Relaxed structures: Ta2NbP3

The outermost plane of Ta on both faces of a (10-10) film of Ta2NbP3 was replaced by Ti, Mo or W. The film has 36 atoms in its cell. They relaxed, at the in-plane lattice that an earlier step gave it.

A (10-10) film of Ta2NbP3, about 10 Å thick ({11-20} on the underlying hexagonal axes), relaxed in PBEsol:
36
Lattice="5.6893 0 0 0 9.9583 0 0 0 21.2143" pbc="T T F"
P 4.732 3.319 6.466
P 4.708 6.655 6.476
P 4.705 9.942 6.48
Ta 2.956 1.668 6.728
Ta 2.957 4.97 6.718
Nb 2.906 8.3 6.657
Nb 5.658 1.655 8.127
Ta 5.651 4.983 8.123
Ta 5.655 8.299 8.132
P 1.855 3.323 8.164
P 1.86 6.647 8.158
P 1.864 9.947 8.165
Ta 2.849 1.656 9.792
P 4.74 3.32 9.788
Nb 2.847 4.984 9.792
P 4.741 6.64 9.788
Ta 2.845 8.298 9.797
P 4.741 9.957 9.793
P 1.896 -0.001 11.426
Ta 0.005 1.663 11.422
P 1.896 3.321 11.421
Ta 0 4.98 11.418
P 1.897 6.638 11.427
Nb 0.002 8.294 11.422
P 4.709 3.331 13.049
Nb 2.813 1.664 13.087
Ta 2.811 4.978 13.082
P 4.705 6.631 13.056
Ta 2.807 8.294 13.091
P 4.7 9.955 13.05
Ta 0.112 1.652 14.486
Ta 0.113 8.308 14.496
Nb 0.062 4.978 14.557
P 1.887 0.001 14.748
P 1.86 3.336 14.734
P 1.864 6.622 14.738

A (10-10) film of Ta2NbP3, about 10 Å thick ({11-20} on the underlying hexagonal axes), with Ti for the outermost Ta, relaxed in PBEsol:
36
Lattice="5.6893 0 0 0 9.9583 0 0 0 21.2851" pbc="T T F"
P 4.7 3.321 6.506
P 4.713 6.663 6.504
P 4.708 9.936 6.504
Nb 2.911 8.3 6.721
Ti 2.984 1.638 6.792
Ti 2.991 5 6.788
Ta 5.639 4.976 8.149
P 1.871 0.003 8.2
Nb 5.648 1.657 8.151
P 1.883 3.32 8.164
P 1.864 6.634 8.195
Ta 5.658 8.302 8.17
P 4.726 0.005 9.821
Ta 2.837 1.662 9.838
P 4.731 3.32 9.816
Nb 2.838 4.98 9.836
P 4.733 6.633 9.816
Ta 2.835 8.296 9.835
Ta 5.682 1.657 11.447
Nb 5.683 8.298 11.449
P 1.887 0 11.469
P 1.882 3.314 11.464
Ta 5.679 4.981 11.45
P 1.888 6.645 11.469
P 4.728 0 13.121
Nb 2.803 1.662 13.134
P 4.715 3.317 13.086
Ta 2.813 4.976 13.115
P 4.709 6.643 13.09
Ta 2.794 8.301 13.136
Ti 0.139 1.681 14.494
Ti 0.146 8.277 14.497
Nb 0.067 4.978 14.564
P 1.864 3.342 14.781
P 1.869 6.615 14.781
P 1.856 9.956 14.779

A (10-10) film of Ta2NbP3, about 10 Å thick ({11-20} on the underlying hexagonal axes), with Mo for the outermost Ta, relaxed in PBEsol:
36
Lattice="5.6893 0 0 0 9.9583 0 0 0 21.2851" pbc="T T F"
P 4.644 0.039 6.536
P 4.651 6.59 6.536
P 4.617 3.328 6.557
Nb 2.922 8.295 6.692
Mo 2.932 1.678 6.821
Mo 2.918 4.964 6.812
Nb 5.688 1.668 8.142
Ta 5.649 8.298 8.124
P 1.891 3.323 8.223
Ta 5.682 4.971 8.155
P 1.879 6.64 8.199
P 1.882 9.954 8.197
Ta 2.869 1.661 9.829
P 4.77 3.318 9.825
Nb 2.864 4.979 9.836
P 4.77 6.642 9.811
Ta 2.871 8.297 9.824
P 4.774 9.956 9.806
Nb 0.019 8.299 11.45
P 1.925 0.001 11.46
Ta 0.024 1.659 11.456
P 1.929 3.321 11.479
Ta 0.027 4.981 11.461
P 1.925 6.636 11.474
Nb 2.844 1.651 13.143
P 4.727 3.324 13.088
P 4.723 6.638 13.086
Ta 2.838 8.307 13.13
P 4.735 9.955 13.062
Ta 2.804 4.98 13.161
Mo 0.087 1.641 14.465
Mo 0.073 8.314 14.473
Nb 0.077 4.983 14.593
P 1.8 3.28 14.749
P 1.806 6.687 14.749
P 1.773 9.949 14.729

A (10-10) film of Ta2NbP3, about 10 Å thick ({11-20} on the underlying hexagonal axes), with W for the outermost Ta, relaxed in PBEsol:
36
Lattice="5.6893 0 0 0 9.9583 0 0 0 21.2851" pbc="T T F"
P 4.631 0.03 6.519
P 4.715 3.32 6.469
P 4.652 6.608 6.501
Nb 2.897 8.291 6.674
W 2.977 1.729 6.885
W 2.982 4.914 6.869
Nb 5.672 1.67 8.14
Ta 5.656 4.972 8.146
Ta 5.636 8.296 8.118
P 1.867 6.63 8.183
P 1.869 9.954 8.181
P 1.855 3.333 8.256
Ta 2.864 1.662 9.827
P 4.764 3.323 9.833
Nb 2.859 4.979 9.843
P 4.761 6.642 9.813
Ta 2.854 8.296 9.813
P 4.761 9.951 9.8
Nb 0.014 8.299 11.442
Ta 0.019 1.657 11.458
P 1.916 3.327 11.485
Ta 0.01 4.981 11.472
P 1.917 6.636 11.472
P 1.919 9.955 11.452
P 4.7 9.945 13.029
Nb 2.827 1.649 13.146
P 4.714 3.324 13.104
P 4.712 6.647 13.103
Ta 2.812 8.306 13.139
Ta 2.792 4.982 13.167
W 0.132 1.59 14.4
W 0.137 8.364 14.416
Nb 0.052 4.987 14.612
P 1.87 0 14.816
P 1.787 3.29 14.767
P 1.807 6.67 14.784
